Hexagonal Be2Hf2AlSb from first principles

The starting structure is that of ZrBeSi (P6_3/mmc), with Zr replaced by Hf and Si replaced by equal parts of Al and Sb in one ordered arrangement.

Structure relaxed by LDA in the program GPAW. Relaxed separately: the machine-learned potential PET-OMAD-S.

Computing times, on virtual CPUs of a shared server
Method | k-points | One run
LDA (GPAW) | 12×12×6 | 2.5 min on 2 CPUs
TPSS (VASP) | 12×12×6 | not given
PET-OMAD-S | n/a | under 1 s on 1 CPU
One run is the wall time to compute the 6-atom cell from scratch, at fixed geometry with those k-points, plus any analysis of its bands, orbitals and charges, which differs between methods.

A machine-learned potential finds that this structure, once disturbed, distorts and gains at least 15 meV per atom. The density of states is a broadened average over interpolated bands, and can be 20% or more from the value at the Fermi level itself.

The crystal is hexagonal, P-6m2 (No. 187), with a = 3.916 Å, c = 7.067 Å. Its sites are Be 1f (2/3, 1/3, 1/2), 1c (1/3, 2/3, 0); Al 1d (1/3, 2/3, 1/2); Sb 1e (2/3, 1/3, 0); Hf 2g (0, 0, 0.260).

Property | Method and value
Formation energy (eV/atom) | LDA gives −0.248, PET-OMAD-S gives −0.221
Volume per atom (Å³) | LDA gives 15.64, PET-OMAD-S gives 16.12
Bulk modulus (GPa) | PET-OMAD-S gives 112
Density of states at E_F (states/eV per atom) | LDA gives 0.16

It has no band gap in LDA, and the states at the Fermi level are mainly Hf d.

At 0 K, PET-OMAD-S finds a vibration that is very soft or unstable.